Relaxed structures: Bi3Te2S

In Bi3Te2S, one Bi atom in 18 (next to 6 Te) was replaced by Li, Mg or Co. All runs used one cell of 36 atoms, in which the atoms and the lattice relaxed.

Li substituting for Bi (next to 6 Te) in Bi3Te2S (P-3m1), 1 in 18, relaxed in r2SCAN+rVV10:
{"group": "P31m", "cell": {"a": 7.396, "c": 23.855}, "sites": [["Bi", "1a", 0, 0, 0.5279], ["Bi", "2b", "1/3", "2/3", 0.279], ["Bi", "2b", "1/3", "2/3", 0.529], ["Bi", "3c", 0, 0.3334, 0.723], ["Bi", "3c", 0, 0.3368, 0.453], ["Bi", "3c", 0, 0.6629, 0.1085], ["Bi", "3c", 0, 0.6664, 0.8994], ["Li", "1a", 0, 0, 0.2749], ["S", "1a", 0, 0, 0.056], ["S", "2b", "1/3", "2/3", 0.0541], ["S", "3c", 0, 0.3338, 0.9516], ["Te", "1a", 0, 0, 0.8095], ["Te", "2b", "1/3", "2/3", 0.8097], ["Te", "3c", 0, 0.3251, 0.1958], ["Te", "3c", 0, 0.6673, 0.6471], ["Te", "3c", 0, 0.6769, 0.3511]]}

Li substituting for Bi (next to 6 Te) in Bi3Te2S (P-3m1), 1 in 18, relaxed in rVV10:
{"group": "P31m", "cell": {"a": 7.54, "c": 23.878}, "sites": [["Bi", "1a", 0, 0, 0.5304], ["Bi", "2b", "1/3", "2/3", 0.2785], ["Bi", "2b", "1/3", "2/3", 0.5319], ["Bi", "3c", 0, 0.3335, 0.7228], ["Bi", "3c", 0, 0.338, 0.4541], ["Bi", "3c", 0, 0.662, 0.1056], ["Bi", "3c", 0, 0.6664, 0.9019], ["Li", "1a", 0, 0, 0.2745], ["S", "1a", 0, 0, 0.0526], ["S", "2b", "1/3", "2/3", 0.0503], ["S", "3c", 0, 0.3339, 0.9548], ["Te", "1a", 0, 0, 0.8103], ["Te", "2b", "1/3", "2/3", 0.8106], ["Te", "3c", 0, 0.3234, 0.1943], ["Te", "3c", 0, 0.6675, 0.6454], ["Te", "3c", 0, 0.6798, 0.351]]}

Mg substituting for Bi (next to 6 Te) in Bi3Te2S (P-3m1), 1 in 18, relaxed in r2SCAN+rVV10:
{"group": "P31m", "cell": {"a": 7.445, "c": 23.766}, "sites": [["Bi", "1a", 0, 0, 0.5318], ["Bi", "2b", "1/3", "2/3", 0.2798], ["Bi", "2b", "1/3", "2/3", 0.5317], ["Bi", "3c", 0, 0.3331, 0.4597], ["Bi", "3c", 0, 0.3332, 0.7224], ["Bi", "3c", 0, 0.6652, 0.107], ["Bi", "3c", 0, 0.6665, 0.8982], ["Mg", "1a", 0, 0, 0.2733], ["S", "1a", 0, 0, 0.0545], ["S", "2b", "1/3", "2/3", 0.0539], ["S", "3c", 0, 0.3336, 0.9499], ["Te", "1a", 0, 0, 0.8091], ["Te", "2b", "1/3", "2/3", 0.8091], ["Te", "3c", 0, 0.3222, 0.1949], ["Te", "3c", 0, 0.6664, 0.647], ["Te", "3c", 0, 0.6826, 0.3483]]}

Mg substituting for Bi (next to 6 Te) in Bi3Te2S (P-3m1), 1 in 18, relaxed in rVV10:
{"group": "P31m", "cell": {"a": 7.594, "c": 23.758}, "sites": [["Bi", "1a", 0, 0, 0.533], ["Bi", "2b", "1/3", "2/3", 0.2795], ["Bi", "2b", "1/3", "2/3", 0.5332], ["Bi", "3c", 0, 0.3332, 0.7222], ["Bi", "3c", 0, 0.3338, 0.4595], ["Bi", "3c", 0, 0.6646, 0.1042], ["Bi", "3c", 0, 0.6665, 0.9009], ["Mg", "1a", 0, 0, 0.2737], ["S", "1a", 0, 0, 0.0512], ["S", "2b", "1/3", "2/3", 0.0504], ["S", "3c", 0, 0.3338, 0.9534], ["Te", "1a", 0, 0, 0.8102], ["Te", "2b", "1/3", "2/3", 0.8102], ["Te", "3c", 0, 0.3209, 0.1939], ["Te", "3c", 0, 0.6663, 0.6454], ["Te", "3c", 0, 0.6841, 0.349]]}

Co substituting for Bi (next to 6 Te) in Bi3Te2S (P-3m1), 1 in 18, relaxed in r2SCAN+rVV10:
{"group": "P31m", "cell": {"a": 7.427, "c": 23.645}, "sites": [["Bi", "1a", 0, 0, 0.5259], ["Bi", "2b", "1/3", "2/3", 0.2794], ["Bi", "2b", "1/3", "2/3", 0.5318], ["Bi", "3c", 0, 0.3333, 0.7218], ["Bi", "3c", 0, 0.3412, 0.4573], ["Bi", "3c", 0, 0.6666, 0.8986], ["Bi", "3c", 0, 0.6671, 0.1095], ["Co", "1a", 0, 0, 0.2695], ["S", "1a", 0, 0, 0.0559], ["S", "2b", "1/3", "2/3", 0.0581], ["S", "3c", 0, 0.3344, 0.9515], ["Te", "1a", 0, 0, 0.8099], ["Te", "2b", "1/3", "2/3", 0.8101], ["Te", "3c", 0, 0.2952, 0.2024], ["Te", "3c", 0, 0.6664, 0.6463], ["Te", "3c", 0, 0.7218, 0.3391]]}

Co substituting for Bi (next to 6 Te) in Bi3Te2S (P-3m1), 1 in 18, relaxed in rVV10:
{"group": "P31m", "cell": {"a": 7.594, "c": 23.493}, "sites": [["Bi", "1a", 0, 0, 0.5272], ["Bi", "2b", "1/3", "2/3", 0.2798], ["Bi", "2b", "1/3", "2/3", 0.5325], ["Bi", "3c", 0, 0.3334, 0.7212], ["Bi", "3c", 0, 0.3399, 0.4562], ["Bi", "3c", 0, 0.6667, 0.9011], ["Bi", "3c", 0, 0.6689, 0.1065], ["Co", "1a", 0, 0, 0.2705], ["S", "1a", 0, 0, 0.0513], ["S", "2b", "1/3", "2/3", 0.0554], ["S", "3c", 0, 0.3349, 0.955], ["Te", "1a", 0, 0, 0.8107], ["Te", "2b", "1/3", "2/3", 0.8109], ["Te", "3c", 0, 0.2912, 0.2027], ["Te", "3c", 0, 0.6659, 0.6441], ["Te", "3c", 0, 0.7217, 0.3409]]}
